Crystal record: LaAg4Sn (F-43m)

The starting structure is a calculated one from the Alexandria database (agm001169834).

Method
r2SCAN: meta-GGA DFT (VASP), gave the structure
PBEsol: plane-wave DFT (VASP), relaxed for itself
PET-MAD-S 1.6: machine-learned potential, relaxed for itself
HSE06: hybrid DFT (VASP), at the r2SCAN geometry

Computing times, on virtual CPUs of a shared Intel Xeon server
Method | k-points | One run
r2SCAN (VASP) | 8×8×8 | 3 min on 2 CPUs
PBEsol (VASP) | 8×8×8 | 81 s on 1 CPU
TPSS (VASP) | 8×8×8 | 4.8 min on 2 CPUs
HSE06 (VASP) | 8×8×8 | 27 min on 16 CPUs
PET-MAD-S 1.6 | n/a | under 1 s on 1 CPU
One run is the wall time to compute the 6-atom cell from scratch, at fixed geometry with those k-points, plus any analysis of its bands, orbitals and charges, which differs between methods. HSE06 (VASP) takes its exact exchange from every second k-point along each axis.

HSE06 tends to make a metal's bands too wide and its moments too large, so a GGA is often nearer to measurement. The density of states is a broadened average over interpolated bands, and can be 20% or more from the value at the Fermi level itself.

Structure
data_LaAg4Sn
_symmetry_space_group_name_H-M 'F-43m'
_symmetry_Int_Tables_number 216
_cell_length_a 8.026
_cell_length_b 8.026
_cell_length_c 8.026
_cell_angle_alpha 90
_cell_angle_beta 90
_cell_angle_gamma 90
loop_
_atom_site_label
_atom_site_fract_x
_atom_site_fract_y
_atom_site_fract_z
Ag1 0.125 0.125 0.625
Sn1 0.25 0.25 0.25
La1 0 0 0

Stability
At 0 K, PBEsol finds no imaginary vibration at the zone centre.

Properties
Property | r2SCAN | PBEsol | PET-MAD-S 1.6 | HSE06
Formation energy (eV/atom) | −0.235 | −0.261 | −0.266 | n/a
Bulk modulus (GPa) | n/a | 88 | 74 | n/a
Density of states within 0.4 eV of E_F (states/eV per atom) | 0.51 | 0.50 | n/a | 0.44
Shear modulus (GPa) | n/a | 11 | 24 | n/a